Crystal record: MgZn4S5 (Imm2)

MgZn4S5 was modelled from MgZn4O5 (Imm2; itself made from ZnO by substitution) by replacing O by S.

Method
r2SCAN: meta-GGA DFT, gave the structure
HSE03: hybrid DFT, at the r2SCAN geometry
PBEsol: plane-wave DFT, relaxed for itself

Computing times, on virtual CPUs of a shared Intel Xeon (Granite Rapids) server
Method | k-points | One run
r2SCAN | 8×8×8 | 2.2 min on 6 CPUs
PBEsol | 8×8×8 | 3.5 min on 2 CPUs
r2SCAN+D3(BJ)-ATM | 8×8×8 | 5.6 min on 2 CPUs
HSE03 | 4×4×4 | 7.3 min on 2 CPUs
One run is the wall time to compute the 10-atom cell from scratch, at fixed geometry with those k-points, plus any analysis of its bands, orbitals and charges, which differs between methods.

The formation energy's elemental references include the S8 molecule.

Properties
Property | Method and value
Band gap (eV) | r2SCAN gives 2.90, HSE03 gives 3.33, PBEsol gives 2.26
Formation energy (eV/atom) | r2SCAN gives −1.124, PBEsol gives −0.941
Volume per atom (Å³) | r2SCAN gives 20.16, PBEsol gives 19.85
Mean static permittivity | r2SCAN gives 8.1, PBEsol gives 8.5

In r2SCAN the gap is direct; the valence edge is mainly S p; the conduction edge is mainly Zn s and S s.

Stability
At 0 K, r2SCAN finds no imaginary vibration at the zone centre.

Structure
The crystal is orthorhombic (Imm2). Its primitive cell in JSON:
{"lattice_angstrom": [[-3.8451, 0.0, 0.0], [0.0, 0.0, -5.4437], [1.9225, -9.6332, -2.7218]], "species": ["S", "S", "S", "S", "S", "Mg", "Zn", "Zn", "Zn", "Zn"], "fractional": [[0.7998, 0.9456, 0.5997], [0.396, 0.3492, 0.7919], [0.0, 0.7699, 0.0], [0.604, 0.1412, 0.2081], [0.2002, 0.5453, 0.4003], [0.5, 0.501, 0.0], [0.2982, 0.7004, 0.5965], [0.8976, 0.1027, 0.7951], [0.1024, 0.8978, 0.2049], [0.7018, 0.2968, 0.4035]]}